Computed properties of K2TlAsCl6 (R3)

The starting structure is a calculated one from the Alexandria database (agm004962634).

How was it computed?
We optimised the atoms and lattice with plane-wave HSE06 in our DFT code, keeping the symmetry. For comparison we relaxed it with r2SCAN (our DFT code) and the machine-learned potential MACE-MPA-0.

Computing times, on virtual CPUs of a shared AMD EPYC server
Method | k-points | One run
HSE06 (our DFT code) | 2×2×2 | 42 s on 1 CPU
r2SCAN (our DFT code) | 4×4×4 | 52 s on 1 CPU
rSCAN (VASP) | 4×4×4 | not given
DD-RSH-CAM (our DFT code) | 2×2×2 | 57 s on 1 CPU
MACE-MPA-0 | n/a | under 1 s on 1 CPU
One run is the wall time to compute the 10-atom cell from scratch, at fixed geometry with those k-points, plus any analysis of its bands, orbitals and charges, which differs between methods. One run of DD-RSH-CAM (our DFT code) leaves out the run for its permittivity. Semilocal runs correct the energies, forces and stresses of HSE06 (our DFT code) for a coarse k-mesh, and a single run's time leaves them out.

Spin-orbit coupling is left out of the properties listed below, though the crystal holds Tl. The HSE06 k-mesh is coarse, which can put its gap about 0.05 eV off. A review of the runs doubts the band gap and volume per atom from HSE06 (our DFT code), as the cell may not be fully relaxed.

What does the calculation predict?
Property | HSE06 | r2SCAN | MACE-MPA-0
Band gap (eV) | 3.11 | 2.50 | n/a
Formation energy (eV/atom) | −1.326 | −1.441 | −1.386
Volume per atom (Å³) | 32.22 | 31.49 | 33.21
Bulk modulus (GPa) | n/a | n/a | 12
Harmonic-mean electron mass (m_e) | n/a | 0.584 | n/a

In HSE06 the gap is direct. AK13 in the program VASP disagrees on the harmonic-mean electron mass, giving 0.877 m_e. The hybrid DD-RSH-CAM in our DFT code disagrees on the band gap, giving 4.15 eV.

What is known of its stability?
At 0 K, HSE06 finds a vibration that is very soft or unstable, though PBEsol in our DFT code finds no imaginary vibration at the zone centre.

Where are the atoms?
The crystal is trigonal (R3). Its primitive cell in extended XYZ format, in Å:
10
Lattice="5.6015 -3.9171 3.7897 0.3159 -7.8091 0 5.6015 -3.9171 -3.7897" pbc="T T T"
Cl 8.473 -7.277 1.718
Cl 6.641 -8.625 -3.031
Cl 4.245 -10.39 1.313
Cl 5.807 -4.791 -0.786
Cl 3.043 -6.827 -1.197
Cl 4.138 -6.02 1.982
K 0.003 -0.005 0
K 5.875 -7.979 0
As 3.436 -4.666 0
Tl 9.102 -12.361 0